Relaxed structures: KAuC2

One point defect at a time was put into KAuC2: Au vacancy; C-on-Au antisite; Au interstitial. The perfect cell has 32 atoms. Its lattice was held, and the atoms relaxed.

A neutral Au vacancy in KAuC2 (P4/mmm), 32-atom cell, spin-polarized, relaxed in PBEsol:
{"group": "I4/mmm", "cell": {"a": 11.955, "c": 10.357}, "sites": [["Au", "2b", 0, 0, 0.5], ["Au", "4c", 0, 0.5, 0], ["Au", "8h", 0.2466, 0.2466, 0.5], ["C", "4e", 0, 0, 0.1883], ["C", "4e", 0, 0, 0.3095], ["C", "8g", 0, 0.5, 0.1897], ["C", "16m", 0.2484, 0.2484, 0.3102], ["K", "16n", 0, 0.2455, 0.24]]}

A neutral Au vacancy in KAuC2 (P4/mmm), 32-atom cell, spin-polarized, relaxed in r2SCAN:
{"group": "I4/mmm", "cell": {"a": 12.027, "c": 10.386}, "sites": [["Au", "2b", 0, 0, 0.5], ["Au", "4c", 0, 0.5, 0], ["Au", "8h", 0.247, 0.247, 0.5], ["C", "4e", 0, 0, 0.1886], ["C", "4e", 0, 0, 0.3087], ["C", "8g", 0, 0.5, 0.1903], ["C", "16m", 0.2486, 0.2486, 0.3097], ["K", "16n", 0, 0.2466, 0.241]]}

A neutral C-on-Au antisite in KAuC2 (P4/mmm), 32-atom cell, spin-polarized, relaxed in PBEsol:
32
Lattice="8.4536 0 5.1787 0 8.4536 5.1787 0 -8.4536 5.1787" pbc="T T T"
Au 2.099 -2.183 2.652
C 2.101 2.119 3.659
C 2.1 -2.144 4.619
C 2.1 2.118 4.957
K 0.011 0.03 5.139
K 4.188 0.03 5.139
K 0.011 4.207 5.139
K 4.221 -4.214 5.315
K 8.432 -0.003 5.314
C 2.1 -2.075 5.865
C 6.326 -2.109 5.852
C 6.292 2.118 5.865
C 2.099 6.311 5.865
C 2.101 -6.334 6.153
C 2.101 -6.334 7.483
Au 6.4 -6.335 7.831
Au 6.326 -2.109 7.818
Au 2.1 -2.035 7.831
Au 6.252 2.118 7.831
Au 6.327 6.346 7.818
Au 2.102 2.12 8.06
C 6.361 -6.335 9.798
C 2.1 -2.074 9.798
C 6.326 -2.109 9.784
C 6.291 2.118 9.798
C 6.327 6.345 9.784
C 2.099 2.117 10.027
K 4.188 -4.247 10.319
K 8.432 -4.214 10.492
K 4.221 -0.003 10.492
C 6.327 -2.108 11.031
C 6.36 2.118 11.044

A neutral Au interstitial in KAuC2 (P4/mmm), 32-atom cell, relaxed in PBEsol:
{"group": "Fmm2", "cell": {"a": 16.907, "b": 16.907, "c": 10.357}, "sites": [["Au", "4a", 0, 0, 0.7129], ["Au", "8d", 0.1268, 0, 0.4066], ["Au", "8d", 0.1337, 0, 0.9087], ["Au", "16e", 0.1281, 0.246, 0.8487], ["C", "8d", 0.1201, 0, 0.5961], ["C", "8d", 0.1263, 0, 0.7189], ["C", "8d", 0.129, 0, 0.2178], ["C", "8d", 0.1316, 0, 0.0974], ["C", "16e", 0.1264, 0.2488, 0.159], ["C", "16e", 0.1286, 0.2447, 0.0387], ["K", "8c", 0, 0.1206, 0.1012], ["K", "8c", 0, 0.1431, 0.5212], ["K", "16e", 0.248, 0.1247, 0.6353]]}

A neutral Au interstitial in KAuC2 (P4/mmm), 32-atom cell, relaxed in r2SCAN:
{"group": "Fmm2", "cell": {"a": 17.008, "b": 17.008, "c": 10.386}, "sites": [["Au", "4a", 0, 0, 0.7654], ["Au", "8d", 0.1334, 0, 0.3944], ["Au", "8d", 0.1388, 0, 0.8967], ["Au", "16e", 0.1235, 0.2474, 0.853], ["C", "8d", 0.1244, 0, 0.7041], ["C", "8d", 0.1276, 0, 0.5833], ["C", "8d", 0.1346, 0, 0.205], ["C", "8d", 0.1391, 0, 0.0859], ["C", "16e", 0.1224, 0.2484, 0.1627], ["C", "16e", 0.1245, 0.2457, 0.0435], ["K", "8c", 0, 0.118, 0.0973], ["K", "8c", 0, 0.1335, 0.5448], ["K", "16e", 0.2472, 0.128, 0.6375]]}
